Crystal record: In2RuAlO6 (R-3)

In2RuAlO6 was modelled from Bi2RuFeO6 (R3; itself made from BiFeO3 by substitution) by replacing Fe by Al, then replacing Bi by In.

How was it computed?
We optimised the atoms and lattice with plane-wave r2SCAN in VASP, keeping the symmetry. We then ran the hybrid HSE06 (VASP) on the result. For comparison we relaxed it with PBEsol (VASP) and the machine-learned potential MACE-MPA-0.

Computing times, on virtual CPUs of a shared Intel Xeon server
Method | k-points | One run
r2SCAN (VASP) | 8×8×8 | 3.1 min on 12 CPUs
PBEsol (VASP) | 8×8×8 | 2.4 min on 6 CPUs
rSCAN (VASP) | 8×8×8 | 4 min on 6 CPUs
HSE06 (VASP) | 4×4×4 | 25 min on 16 CPUs
MACE-MPA-0 | n/a | under 1 s on 1 CPU
One run is the wall time to compute the 10-atom cell from scratch, at fixed geometry with those k-points, plus any analysis of its bands, orbitals and charges, which differs between methods.

The density of states is a broadened average over interpolated bands, and can be 20% or more from the value at the Fermi level itself. The spins were started parallel, and another order may lie lower.

What does the calculation predict?
Property | r2SCAN | HSE06 | PBEsol | MACE-MPA-0
Band gap (eV) | 0.05 | 1.45 | 0.00 | n/a
Formation energy (eV/atom) | −1.896 | n/a | −1.702 | −1.742
Spin moment per atom (μB) | 0.10 | 0.10 | 0.10 | n/a
Volume per atom (Å³) | 10.86 | n/a | 10.67 | 11.17
Bulk modulus (GPa) | n/a | n/a | n/a | 150
Density of states at E_F (states/eV per atom) | n/a | n/a | 0.40 | n/a

The r2SCAN gap is so narrow that the bands may be crossed or inverted. rSCAN in the program VASP disagrees on the density of states at E_F, giving 0.18 states/eV per atom.

What is known of its stability?
At 0 K, MACE-MPA-0 finds no imaginary vibration in a supercell of 80 atoms.

Where are the atoms?
data_In2RuAlO6
_symmetry_space_group_name_H-M 'R-3'
_symmetry_Int_Tables_number 148
_cell_length_a 5.343
_cell_length_b 5.343
_cell_length_c 13.18
_cell_angle_alpha 90
_cell_angle_beta 90
_cell_angle_gamma 120
loop_
_atom_site_label
_atom_site_fract_x
_atom_site_fract_y
_atom_site_fract_z
O1 0.0657 0.3591 0.0817
Al1 0 0 0.5
Ru1 0 0 0
In1 0 0 0.2745